Relaxed structures: Ag2CuSn

Films of Ag2CuSn with (100) faces were cut to different thicknesses. Each has the bulk's composition, and bare surfaces. Indices refer to the conventional cell of the ordered crystal (P21/m). The in-plane lattice was held at the bulk's, and all atoms relaxed.

The (100) surface of Ag2CuSn (P21/m), 4.9 Å film, relaxed in PBEsol:
8
Lattice="4.569 0 0 0 6.0221 0 0 0 16.0904" pbc="T T F"
Ag 3.427 1.566 6.726
Sn 3.427 4.428 6.653
Ag 1.142 0.003 6.984
Cu 1.142 2.978 7.161
Cu 3.427 3.019 8.929
Ag 3.427 5.994 9.107
Sn 1.142 1.568 9.437
Ag 1.142 4.431 9.364

The (100) surface of Ag2CuSn (P21/m), 9.8 Å film, relaxed in PBEsol:
16
Lattice="4.569 0 0 0 6.0221 0 0 0 20.9692" pbc="T T F"
Sn 3.427 4.379 6.508
Ag 3.427 1.566 6.781
Ag 1.142 5.904 7.095
Cu 1.142 3.127 7.286
Cu 3.427 3.099 8.949
Ag 3.427 5.882 8.996
Sn 1.142 1.572 9.403
Ag 1.142 4.411 9.682
Ag 3.427 1.573 11.287
Sn 3.427 4.412 11.566
Ag 1.142 0.102 11.973
Cu 1.142 2.885 12.02
Cu 3.427 2.856 13.684
Ag 3.427 0.08 13.874
Ag 1.142 4.418 14.188
Sn 1.142 1.605 14.461

The (100) surface of Ag2CuSn (P21/m), 14.6 Å film, relaxed in PBEsol:
24
Lattice="4.569 0 0 0 6.0221 0 0 0 25.848" pbc="T T F"
Sn 3.427 4.381 6.461
Ag 3.427 1.558 6.714
Ag 1.142 5.904 7.107
Cu 1.142 3.099 7.301
Cu 3.427 3.07 8.886
Ag 3.427 5.915 8.961
Sn 1.142 1.564 9.482
Ag 1.142 4.409 9.636
Ag 3.427 1.558 11.359
Sn 3.427 4.385 11.466
Ag 1.142 6.016 12.014
Cu 1.142 2.996 12.11
Cu 3.427 2.975 13.738
Ag 3.427 5.977 13.834
Sn 1.142 1.586 14.382
Ag 1.142 4.413 14.489
Ag 3.427 1.562 16.212
Sn 3.427 4.407 16.366
Ag 1.142 0.056 16.887
Cu 1.142 2.901 16.962
Cu 3.427 2.872 18.547
Ag 3.427 0.067 18.741
Ag 1.142 4.413 19.134
Sn 1.142 1.59 19.387
